Relaxed structures: MnPd12Au3

In MnPd12Au3, one Pd atom in 24 (site 5 of 5) was replaced by Co, Cu or Zn. All runs used one cell of 32 atoms, in which the atoms and the lattice relaxed.

MnPd12Au3 (P4/mmm), spin-polarized, relaxed in r2SCAN:
{"group": "P4/mmm", "cell": {"a": 3.93, "c": 15.937}, "sites": [["Au", "1b", 0, 0, 0.5], ["Au", "2g", 0, 0, 0.2477], ["Mn", "1a", 0, 0, 0], ["Pd", "1c", 0.5, 0.5, 0], ["Pd", "1d", 0.5, 0.5, 0.5], ["Pd", "2h", 0.5, 0.5, 0.2467], ["Pd", "4i", 0, 0.5, 0.1203], ["Pd", "4i", 0, 0.5, 0.3737]]}

MnPd12Au3 (P4/mmm), spin-polarized, relaxed in PBEsol:
{"group": "P4/mmm", "cell": {"a": 3.896, "c": 15.734}, "sites": [["Au", "1b", 0, 0, 0.5], ["Au", "2g", 0, 0, 0.2471], ["Mn", "1a", 0, 0, 0], ["Pd", "1c", 0.5, 0.5, 0], ["Pd", "1d", 0.5, 0.5, 0.5], ["Pd", "2h", 0.5, 0.5, 0.2463], ["Pd", "4i", 0, 0.5, 0.1196], ["Pd", "4i", 0, 0.5, 0.3735]]}

Co substituting for Pd (site 5 of 5) in MnPd12Au3 (P4/mmm), 1 in 24, spin-polarized, relaxed in r2SCAN:
32
Lattice="-3.9315 3.925 0 -3.9315 -3.925 0 3.9315 0 15.8699" pbc="T T T"
Pd -1.966 -1.962 0.01
Mn -3.932 0.002 0.01
Mn 0 -0.002 0.01
Pd -1.965 1.962 0.01
Pd -3.932 -1.962 1.927
Pd -5.897 0 1.934
Pd -1.966 0 1.934
Pd -3.932 1.962 1.93
Pd -1.987 -1.962 3.957
Au -3.932 -0.008 3.963
Au 0 0.008 3.963
Pd -1.944 1.962 3.957
Co -3.932 -1.962 5.935
Pd -5.897 0 5.93
Pd -1.966 0 5.93
Pd -3.932 1.962 5.932
Pd -1.997 -1.962 7.887
Au -3.932 -0.002 7.905
Au 0 0.002 7.905
Pd -1.935 1.962 7.887
Pd 0 -1.962 9.915
Pd -1.966 0 9.914
Pd 1.966 0 9.914
Pd 0 1.962 9.919
Au -3.932 0.003 11.926
Au 0 -0.003 11.926
Pd -1.968 -1.962 11.951
Pd -1.964 1.962 11.951
Pd 0 -1.962 13.964
Pd -1.966 0 13.961
Pd 1.966 0 13.961
Pd 0 1.962 13.96

Co substituting for Pd (site 5 of 5) in MnPd12Au3 (P4/mmm), 1 in 24, spin-polarized, relaxed in PBEsol:
32
Lattice="-3.8972 3.8893 0 -3.8972 -3.8893 0 3.8972 0 15.6634" pbc="T T T"
Pd -1.945 -1.945 0.012
Mn -3.897 0.001 0.013
Mn 0 -0.001 0.013
Pd -1.952 1.945 0.012
Pd -3.897 -1.945 1.885
Pd -5.846 0 1.901
Pd -1.949 0 1.901
Pd -3.897 1.945 1.905
Pd -1.968 -1.945 3.903
Au -3.897 -0.018 3.909
Au 0 0.018 3.909
Pd -1.93 1.945 3.903
Co -3.897 -1.945 5.854
Pd -5.846 0 5.851
Pd -1.949 0 5.851
Pd -3.897 1.945 5.852
Pd -1.976 -1.945 7.784
Au -3.897 -0.011 7.797
Au 0 0.011 7.797
Pd -1.921 1.945 7.784
Pd 0 -1.945 9.778
Pd -1.949 0 9.786
Pd 1.949 0 9.786
Pd 0 1.945 9.797
Pd -1.948 -1.945 11.795
Au -3.897 0.002 11.778
Au 0 -0.002 11.778
Pd -1.949 1.945 11.795
Pd 0 -1.945 13.79
Pd -1.949 0 13.79
Pd 1.949 0 13.79
Pd 0 1.945 13.788

Cu substituting for Pd (site 5 of 5) in MnPd12Au3 (P4/mmm), 1 in 24, spin-polarized, relaxed in r2SCAN:
32
Lattice="-3.9481 3.9065 0 -3.9481 -3.9065 0 3.9481 0 15.8568" pbc="T T T"
Pd -1.973 -1.953 0.012
Mn -3.948 0.004 0.012
Pd -1.975 1.953 0.012
Mn -3.948 3.902 0.012
Pd -3.948 -1.953 1.926
Pd -5.922 0 1.936
Pd -1.974 0 1.936
Pd -3.948 1.953 1.933
Pd -1.974 -1.953 3.947
Pd -1.974 1.953 3.947
Au -3.948 -0.029 3.968
Au 0 0.029 3.968
Cu -3.948 -1.953 5.928
Pd -5.922 0 5.926
Pd -1.974 0 5.926
Pd -3.948 1.953 5.925
Pd -1.977 -1.953 7.89
Au -3.948 -0.026 7.888
Au 0 0.026 7.888
Pd -1.971 1.953 7.89
Pd 0 -1.953 9.903
Pd -1.974 0 9.903
Pd 1.974 0 9.903
Pd 0 1.953 9.911
Pd -1.974 -1.953 11.937
Au -3.948 0.003 11.916
Au 0 -0.003 11.916
Pd -1.974 1.953 11.937
Pd -1.974 0 13.947
Pd 1.974 0 13.947
Pd 0 1.953 13.95
Pd 0 -1.953 13.957

Cu substituting for Pd (site 5 of 5) in MnPd12Au3 (P4/mmm), 1 in 24, spin-polarized, relaxed in PBEsol:
32
Lattice="-3.9081 3.8796 0 -3.9081 -3.8796 0 3.9081 0 15.6678" pbc="T T T"
Pd -1.953 -1.94 0.011
Mn -3.908 0.003 0.011
Mn 0 -0.003 0.011
Pd -1.956 1.94 0.011
Pd -3.908 -1.94 1.891
Pd -5.862 0 1.899
Pd -1.954 0 1.899
Pd -3.908 1.94 1.897
Pd -1.951 -1.94 3.89
Au -3.908 -0.028 3.91
Au 0 0.028 3.91
Pd -1.957 1.94 3.89
Cu -3.908 -1.94 5.852
Pd -5.862 0 5.852
Pd -1.954 0 5.852
Pd -3.908 1.94 5.852
Pd -1.955 -1.94 7.801
Au -3.908 -0.026 7.797
Au 0 0.026 7.797
Pd -1.953 1.94 7.801
Pd 0 -1.94 9.791
Pd -1.954 0 9.791
Pd 1.954 0 9.791
Pd 0 1.94 9.798
Pd -1.954 -1.94 11.8
Au -3.908 0.003 11.783
Au 0 -0.003 11.783
Pd -1.954 1.94 11.8
Pd 0 -1.94 13.799
Pd -1.954 0 13.792
Pd 1.954 0 13.792
Pd 0 1.94 13.792

Zn substituting for Pd (site 5 of 5) in MnPd12Au3 (P4/mmm), 1 in 24, spin-polarized, relaxed in r2SCAN:
32
Lattice="-3.9344 3.9258 0 -3.9344 -3.9258 0 3.9344 0 15.8761" pbc="T T T"
Pd -1.967 -1.963 0.007
Mn -3.934 0.002 0.008
Mn 0 -0.002 0.008
Pd -1.968 1.963 0.007
Pd -3.934 -1.963 1.925
Pd -5.902 0 1.927
Pd -1.967 0 1.927
Pd -3.934 1.963 1.927
Pd -1.987 -1.963 3.95
Pd -1.947 1.963 3.95
Au -3.934 -0.003 3.954
Au 0 0.003 3.954
Zn -3.934 -1.963 5.937
Pd -5.902 0 5.932
Pd -1.967 0 5.932
Pd -3.934 1.963 5.933
Pd -1.996 -1.963 7.9
Au -3.934 0.003 7.917
Au 0 -0.003 7.917
Pd -1.938 1.963 7.9
Pd 0 -1.963 9.923
Pd -1.967 0 9.925
Pd 1.967 0 9.925
Pd 0 1.963 9.929
Au -3.934 0.003 11.933
Au 0 -0.003 11.933
Pd -1.969 -1.963 11.959
Pd -1.965 1.963 11.959
Pd 0 -1.963 13.971
Pd -1.967 0 13.966
Pd 1.967 0 13.966
Pd 0 1.963 13.966

Zn substituting for Pd (site 5 of 5) in MnPd12Au3 (P4/mmm), 1 in 24, spin-polarized, relaxed in PBEsol:
32
Lattice="-3.901 3.8936 0 -3.901 -3.8936 0 3.901 0 15.6847" pbc="T T T"
Pd -1.95 -1.947 0.005
Mn -3.901 0.001 0.008
Mn 0 -0.001 0.008
Pd -1.951 1.947 0.005
Pd -3.901 -1.947 1.889
Pd -5.851 0 1.891
Pd -1.95 0 1.891
Pd -3.901 1.947 1.888
Pd -1.961 -1.947 3.889
Au -3.901 -0.007 3.896
Au 0 0.007 3.896
Pd -1.94 1.947 3.889
Zn -3.901 -1.947 5.859
Pd -5.851 0 5.858
Pd -1.95 0 5.858
Pd -3.901 1.947 5.86
Pd -1.97 -1.947 7.814
Au -3.901 -0.001 7.824
Au 0 0.001 7.824
Pd -1.931 1.947 7.814
Pd 0 -1.947 9.812
Pd -1.95 0 9.811
Pd 1.95 0 9.811
Pd 0 1.947 9.814
Pd -1.951 -1.947 11.82
Au -3.901 0.002 11.799
Au 0 -0.002 11.799
Pd -1.95 1.947 11.82
Pd 0 -1.947 13.81
Pd -1.95 0 13.808
Pd 1.95 0 13.808
Pd 0 1.947 13.807
